Mg2BrCl3 (C2/m)

Mg2BrCl3 was built from MgBr2 (P-3m1) by replacing 75% of the Br by Cl in an ordered pattern, then rearranging the Cl and Br atoms into a pattern of space group C2/m.

How was it computed?
VASP relaxed the cell in PBE+D3(BJ), with PBE PAW potentials (Mg, Cl, Br), a 370 eV cutoff, Gaussian smearing of 0.02 eV. That geometry also served for the hybrid HSE06@PBE (GPAW). A copy was also relaxed with the machine-learned potential MACE-MPA-0+D3(BJ).

Computing times, on virtual CPUs of a shared server
Method | k-points | One run
PBE+D3(BJ) (VASP) | 5×5×4 | not given
r2SCAN (VASP) | 5×5×4 | not given
HSE06@PBE (GPAW) | 3×3×2 | 4.2 min on 4 CPUs
MACE-MPA-0+D3(BJ) | n/a | under 1 s on 1 CPU
One run is the wall time to compute the 12-atom cell from scratch, at fixed geometry with those k-points, plus any analysis of its bands, orbitals and charges, which differs between methods.

The formation energy's elemental references include the Br2 molecule.

Where are the atoms?
The crystal is monoclinic (C2/m). Its primitive cell in POSCAR format:
Mg2BrCl3
1.0
-3.667 -0.0799 -6.0384
3.6614 -0.0866 -6.0416
3.6584 -6.3453 -0.0935
Mg Cl Br
4 6 2
Direct
0.9982 0.9956 0.9987
0.4982 0.4956 0.4987
0.4982 0.4956 0.9987
0.9982 0.9956 0.4987
0.7213 0.0472 0.6702
0.2234 0.546 0.1716
0.7214 0.048 0.1716
0.2749 0.9432 0.8258
0.7729 0.4452 0.8258
0.275 0.944 0.3272
0.2051 0.528 0.6732
0.7913 0.4632 0.3242

What is known of its stability?
At 0 K, PBE+D3(BJ) finds no imaginary vibration at the zone centre.

What does the calculation predict?
Band gap (eV): PBE+D3(BJ) gives 5.19, HSE06@PBE gives 6.47
Formation energy (eV/atom): PBE+D3(BJ) gives −1.927, MACE-MPA-0+D3(BJ) gives −2.017
Volume per atom (Å³): PBE+D3(BJ) gives 23.39, MACE-MPA-0+D3(BJ) gives 23.45
Bulk modulus (GPa): MACE-MPA-0+D3(BJ) gives 20

In PBE+D3(BJ) the gap is direct in this ordered cell; the valence edge is mainly Cl p and Br p; the conduction edge is mainly Cl s and Mg s.